Magnetic moments of Mg2EuPd9 (R-3m)

The starting structure is that of Mg2LaNi9 (R-3m), with La replaced by Eu, and Ni replaced by Pd.

VASP relaxed the atoms and the lattice in PBE+U, with PBE PAW potentials (Mg, Pd, Eu), a 520 eV cutoff, Gaussian smearing of 0.1 eV, U = 6 eV on Eu f and 6×6×6 k-points along the computed cell's own vectors. The spins are collinear and spin–orbit coupling is left out, so no moment has an orbital part. An atom's moment is the part within a sphere round it, so the atoms' moments needn't add up to the cell's. In a test, a search of spin orders like the one below ended with antiparallel spins for three in four known antiferromagnets, and with parallel ones for seven in eight ferromagnets.

Computing times, on virtual CPUs of a shared server
Method | k-points | Work | Runs | Total CPU time
PBE+U (VASP) | 6×6×6 | 1 cell of 12 atoms, relaxed | 6 | 36 h
A total includes any relaxation, mostly from another method's geometry, and further runs for band edges, spin states, other properties or references, whose cells and meshes can differ.

The PBE+U formation energy is against the pure elements, each relaxed by the same method, and has no fitted corrections. In a test on known compounds, such values lay typically 0.05 eV per atom from measured enthalpies, and over 0.18 in one case of ten. It doesn't show whether the crystal is stable against other compounds.

The crystal is trigonal, R-3m (No. 166, hexagonal axes), with a = 5.337 Å, c = 26.307 Å. These and the sites are of the conventional cell, and the computed one has 12 atoms.

Element | Site | Position | Spin moment in PBE+U (μB)
Mg | 6c | 0, 0, 0.1444 | 0.00
Pd | 18h | 0.5024, 0.0048, 0.0871 | −0.02
Pd | 6c | 0, 0, 0.3335 | −0.02
Pd | 3b | 0, 0, 1/2 | −0.01
Eu | 3a | 0, 0, 0 | 6.70

Property | Method and value
Net spin moment of the 12-atom cell | PBE+U gives 6.92 μB
Formation energy | PBE+U gives −0.405 eV/atom
Volume | PBE+U gives 18.03 Å³ per atom

In PBE+U the state given has parallel spins, and no gap or one of under 0.1 eV. Its spins started with sizes of 7 μB on Eu. The crystal was first relaxed from a start with parallel spins, and two other patterns of signs were then tried at that geometry. The first state is the one given. The nearest other had antiparallel spins that cancel, and lay within 1 meV per atom of Eu of it, above or below. So small a difference leaves the true order open. The relaxation kept the symmetry of the atoms and their starting spins. Any distortions of under 0.02 Å were then averaged out.